Relaxed structures: Au9Ag2Sn

One point defect at a time was put into Au9Ag2Sn: Sn-on-Ag antisite; Ag-on-Au antisite (site 3 of 4). The perfect cell has 24 atoms. Its lattice was held, and the atoms relaxed.

A neutral Sn-on-Ag antisite in Au9Ag2Sn (P4/mmm), 24-atom cell, relaxed in r2SCAN:
{"group": "I4mm", "cell": {"a": 5.876, "c": 24.981}, "sites": [["Ag", "2a", 0, 0, 0.3322], ["Ag", "2a", 0, 0, 0.6685], ["Ag", "2a", 0, 0, 0.8326], ["Au", "4b", 0, 0.5, 0.1679], ["Au", "4b", 0, 0.5, 0.3325], ["Au", "4b", 0, 0.5, 0.4998], ["Au", "8c", 0.248, 0.248, 0.7516], ["Au", "8c", 0.2482, 0.2482, 0.5849], ["Au", "8c", 0.25, 0.25, 0.9135], ["Sn", "2a", 0, 0, 0.1698], ["Sn", "2a", 0, 0, 0.4979], ["Sn", "2a", 0, 0, 0.9983]]}

A neutral Sn-on-Ag antisite in Au9Ag2Sn (P4/mmm), 24-atom cell, relaxed in PBEsol:
{"group": "I4mm", "cell": {"a": 5.824, "c": 24.645}, "sites": [["Ag", "2a", 0, 0, 0.332], ["Ag", "2a", 0, 0, 0.6685], ["Ag", "2a", 0, 0, 0.8327], ["Au", "4b", 0, 0.5, 0.1681], ["Au", "4b", 0, 0.5, 0.3325], ["Au", "4b", 0, 0.5, 0.4996], ["Au", "8c", 0.2479, 0.2479, 0.7516], ["Au", "8c", 0.2481, 0.2481, 0.5849], ["Au", "8c", 0.25, 0.25, 0.9135], ["Sn", "2a", 0, 0, 0.1698], ["Sn", "2a", 0, 0, 0.4978], ["Sn", "2a", 0, 0, 0.9987]]}

A neutral Sn-on-Ag antisite in Au9Ag2Sn (P4/mmm), 24-atom cell, relaxed in r2SCAN+SOC:
{"group": "I4mm", "cell": {"a": 5.858, "c": 24.909}, "sites": [["Ag", "2a", 0, 0, 0.3323], ["Ag", "2a", 0, 0, 0.6685], ["Ag", "2a", 0, 0, 0.8326], ["Au", "4b", 0, 0.5, 0.1679], ["Au", "4b", 0, 0.5, 0.3325], ["Au", "4b", 0, 0.5, 0.4999], ["Au", "8c", 0.2481, 0.2481, 0.7515], ["Au", "8c", 0.2483, 0.2483, 0.5849], ["Au", "8c", 0.25, 0.25, 0.9136], ["Sn", "2a", 0, 0, 0.1696], ["Sn", "2a", 0, 0, 0.498], ["Sn", "2a", 0, 0, 0.9983]]}

A neutral Ag-on-Au antisite (site 3 of 4) in Au9Ag2Sn (P4/mmm), 24-atom cell, relaxed in r2SCAN:
{"group": "I4mm", "cell": {"a": 5.876, "c": 24.981}, "sites": [["Ag", "2a", 0, 0, 0.1687], ["Ag", "4b", 0, 0.5, 0.169], ["Ag", "4b", 0, 0.5, 0.331], ["Au", "2a", 0, 0, 0], ["Au", "2a", 0, 0, 0.3307], ["Au", "2a", 0, 0, 0.4993], ["Au", "2a", 0, 0, 0.6689], ["Au", "2a", 0, 0, 0.8319], ["Au", "8c", 0.2498, 0.2498, 0.413], ["Au", "8c", 0.2499, 0.2499, 0.0871], ["Au", "8c", 0.25, 0.25, 0.7499], ["Sn", "4b", 0, 0.5, 0.0002]]}

A neutral Ag-on-Au antisite (site 3 of 4) in Au9Ag2Sn (P4/mmm), 24-atom cell, relaxed in PBEsol:
{"group": "I4mm", "cell": {"a": 5.824, "c": 24.645}, "sites": [["Ag", "2a", 0, 0, 0.1687], ["Ag", "4b", 0, 0.5, 0.169], ["Ag", "4b", 0, 0.5, 0.3309], ["Au", "2a", 0, 0, 0.0001], ["Au", "2a", 0, 0, 0.3309], ["Au", "2a", 0, 0, 0.4994], ["Au", "2a", 0, 0, 0.6688], ["Au", "2a", 0, 0, 0.8317], ["Au", "8c", 0.2499, 0.2499, 0.4131], ["Au", "8c", 0.25, 0.25, 0.2499], ["Au", "8c", 0.25, 0.25, 0.087], ["Sn", "4b", 0, 0.5, 0.0002]]}

A neutral Ag-on-Au antisite (site 3 of 4) in Au9Ag2Sn (P4/mmm), 24-atom cell, relaxed in r2SCAN+SOC:
{"group": "I4mm", "cell": {"a": 5.858, "c": 24.909}, "sites": [["Ag", "2a", 0, 0, 0.1686], ["Ag", "4b", 0, 0.5, 0.1689], ["Ag", "4b", 0, 0.5, 0.3311], ["Au", "2a", 0, 0, 0.0003], ["Au", "2a", 0, 0, 0.3308], ["Au", "2a", 0, 0, 0.4989], ["Au", "2a", 0, 0, 0.6688], ["Au", "2a", 0, 0, 0.8322], ["Au", "8c", 0.2496, 0.2496, 0.5868], ["Au", "8c", 0.2498, 0.2498, 0.7501], ["Au", "8c", 0.2499, 0.2499, 0.4132], ["Sn", "4b", 0, 0.5, 0.0002]]}
